Relaxed structures: Ti2Ni

In Ti2Ni, one Ti atom in 16 (6-fold site) was replaced by Sc, Mn or W. All runs used one cell of 24 atoms, in which the atoms and the lattice relaxed.

Ti2Ni (Fd-3m), relaxed in PBEsol:
{"group": "Fd-3m", "origin": 2, "cell": {"a": 11.143}, "sites": [["Ni", "32e", 0.0365, 0.0365, 0.2135], ["Ti", "16c", 0, 0, 0], ["Ti", "48f", 0.0624, 0.375, 0.875]]}

Ti2Ni (Fd-3m), relaxed in HISS:
{"group": "Fd-3m", "origin": 2, "cell": {"a": 11.186}, "sites": [["Ni", "32e", 0.0309, 0.0309, 0.2191], ["Ti", "16c", 0, 0, 0], ["Ti", "48f", 0.0602, 0.375, 0.875]]}

Sc substituting for Ti (6-fold site) in Ti2Ni (Fd-3m), 1 in 16, relaxed in PBEsol:
{"group": "R-3m", "cell": {"a": 8.018, "c": 18.968}, "sites": [["Ni", "6c", 0, 0, 0.2928], ["Ni", "18h", 0.075, 0.5375, 0.2641], ["Sc", "3b", 0, 0, 0.5], ["Ti", "9e", 0, 0.5, 0], ["Ti", "18h", 0.0831, 0.5416, 0.6029], ["Ti", "18h", 0.0898, 0.5449, 0.855]]}

Sc substituting for Ti (6-fold site) in Ti2Ni (Fd-3m), 1 in 16, relaxed in r2SCAN:
{"group": "R-3m", "cell": {"a": 8.068, "c": 19.215}, "sites": [["Ni", "6c", 0, 0, 0.2887], ["Ni", "18h", 0.0716, 0.5358, 0.2635], ["Sc", "3b", 0, 0, 0.5], ["Ti", "9e", 0, 0.5, 0], ["Ti", "18h", 0.0843, 0.5421, 0.6031], ["Ti", "18h", 0.0894, 0.5447, 0.8544]]}

Sc substituting for Ti (6-fold site) in Ti2Ni (Fd-3m), 1 in 16, relaxed in HSE06:
{"group": "R-3m", "cell": {"a": 8.023, "c": 19.353}, "sites": [["Ni", "6c", 0, 0, 0.2827], ["Ni", "18h", 0.0713, 0.5356, 0.2625], ["Sc", "3b", 0, 0, 0.5], ["Ti", "9e", 0, 0.5, 0], ["Ti", "18h", 0.0857, 0.5429, 0.6031], ["Ti", "18h", 0.0902, 0.5451, 0.8536]]}

Sc substituting for Ti (6-fold site) in Ti2Ni (Fd-3m), 1 in 16, relaxed in HISS:
{"group": "R-3m", "cell": {"a": 7.992, "c": 19.305}, "sites": [["Ni", "6c", 0, 0, 0.2819], ["Ni", "18h", 0.0733, 0.5366, 0.2627], ["Sc", "3b", 0, 0, 0.5], ["Ti", "9e", 0, 0.5, 0], ["Ti", "18h", 0.0858, 0.5429, 0.6029], ["Ti", "18h", 0.0896, 0.5448, 0.8539]]}

Mn substituting for Ti (6-fold site) in Ti2Ni (Fd-3m), 1 in 16, spin-polarized, relaxed in PBEsol:
{"group": "R-3m", "cell": {"a": 7.745, "c": 19.567}, "sites": [["Mn", "3a", 0, 0, 0], ["Ni", "6c", 0, 0, 0.2158], ["Ni", "18h", 0.1096, 0.5548, 0.7612], ["Ti", "9d", 0, 0.5, 0.5], ["Ti", "18h", 0.0716, 0.5358, 0.3549], ["Ti", "18h", 0.0855, 0.5428, 0.1035]]}

Mn substituting for Ti (6-fold site) in Ti2Ni (Fd-3m), 1 in 16, spin-polarized, relaxed in r2SCAN:
{"group": "R-3m", "cell": {"a": 7.884, "c": 19.543}, "sites": [["Mn", "3a", 0, 0, 0], ["Ni", "6c", 0, 0, 0.2174], ["Ni", "18h", 0.0975, 0.5488, 0.7606], ["Ti", "9d", 0, 0.5, 0.5], ["Ti", "18h", 0.0785, 0.5393, 0.3539], ["Ti", "18h", 0.0851, 0.5426, 0.1038]]}

W substituting for Ti (6-fold site) in Ti2Ni (Fd-3m), 1 in 16, relaxed in PBEsol:
{"group": "R-3m", "cell": {"a": 7.808, "c": 19.665}, "sites": [["Ni", "6c", 0, 0, 0.2131], ["Ni", "18h", 0.1003, 0.5502, 0.7643], ["Ti", "9d", 0, 0.5, 0.5], ["Ti", "18h", 0.0774, 0.5387, 0.3551], ["Ti", "18h", 0.0859, 0.5429, 0.1034], ["W", "3a", 0, 0, 0]]}

W substituting for Ti (6-fold site) in Ti2Ni (Fd-3m), 1 in 16, relaxed in r2SCAN:
{"group": "R-3m", "cell": {"a": 7.864, "c": 19.823}, "sites": [["Ni", "6c", 0, 0, 0.2167], ["Ni", "18h", 0.0967, 0.5483, 0.7634], ["Ti", "9d", 0, 0.5, 0.5], ["Ti", "18h", 0.0783, 0.5392, 0.3546], ["Ti", "18h", 0.0865, 0.5432, 0.1035], ["W", "3a", 0, 0, 0]]}

W substituting for Ti (6-fold site) in Ti2Ni (Fd-3m), 1 in 16, relaxed in HSE06:
{"group": "R-3m", "cell": {"a": 7.867, "c": 19.73}, "sites": [["Ni", "6c", 0, 0, 0.2209], ["Ni", "18h", 0.0877, 0.5439, 0.7628], ["Ti", "9d", 0, 0.5, 0.5], ["Ti", "18h", 0.0805, 0.5402, 0.3526], ["Ti", "18h", 0.0874, 0.5437, 0.1038], ["W", "3a", 0, 0, 0]]}

W substituting for Ti (6-fold site) in Ti2Ni (Fd-3m), 1 in 16, relaxed in HISS:
{"group": "R-3m", "cell": {"a": 7.844, "c": 19.64}, "sites": [["Ni", "6c", 0, 0, 0.2211], ["Ni", "18h", 0.0878, 0.5439, 0.763], ["Ti", "9d", 0, 0.5, 0.5], ["Ti", "18h", 0.0806, 0.5403, 0.3523], ["Ti", "18h", 0.0874, 0.5437, 0.1037], ["W", "3a", 0, 0, 0]]}
